Relaxed structures: PtCu2

Films of PtCu2 with (11-20) faces were cut to different thicknesses. Each has the bulk's composition, and bare surfaces. Indices refer to the conventional cell of the ordered crystal (P-3m1). On the cubic axes of the simpler crystal in which Cu and Pt aren't told apart, (11-20) is of the type {110}. The in-plane lattice was held at the bulk's, and all atoms relaxed.

The (11-20) surface of PtCu2 (P-3m1), 4.0 Å film, relaxed in PBE (VASP):
9
Lattice="6.3933 0 0 0 4.6741 0 0 0 15.6986" pbc="T T F"
Pt 0 2.337 6.521
Cu 2.174 0.807 6.623
Cu 4.219 3.867 6.623
Pt 0 0 7.849
Cu 4.233 1.531 7.849
Cu 2.16 3.143 7.849
Cu 2.174 0.807 9.076
Cu 4.219 3.867 9.076
Pt 0 2.337 9.177

The (11-20) surface of PtCu2 (P-3m1), 5.4 Å film, relaxed in PBE (VASP):
12
Lattice="6.3933 0 0 0 4.6741 0 0 0 17.0478" pbc="T T F"
Pt 0 2.337 6.503
Cu 2.16 0.784 6.692
Cu 4.233 3.89 6.692
Pt 0 0 7.811
Cu 4.221 1.56 7.789
Cu 2.173 3.114 7.789
Pt 0 2.337 9.237
Cu 2.173 0.777 9.258
Cu 4.221 3.897 9.258
Cu 4.233 1.553 10.356
Cu 2.16 3.121 10.356
Pt 0 0 10.544

The (11-20) surface of PtCu2 (P-3m1), 6.7 Å film, relaxed in PBE (VASP):
15
Lattice="6.3933 0 0 0 4.6741 0 0 0 18.3971" pbc="T T F"
Pt 0 2.337 6.562
Cu 2.172 0.795 6.672
Cu 4.221 3.879 6.672
Pt 0 0 7.779
Cu 4.211 1.545 7.832
Cu 2.182 3.129 7.832
Cu 2.193 0.775 9.199
Pt 0 2.337 9.199
Cu 4.2 3.899 9.199
Pt 0 0 10.618
Cu 4.211 1.545 10.566
Cu 2.182 3.129 10.566
Cu 2.172 0.795 11.725
Cu 4.221 3.879 11.725
Pt 0 2.337 11.835
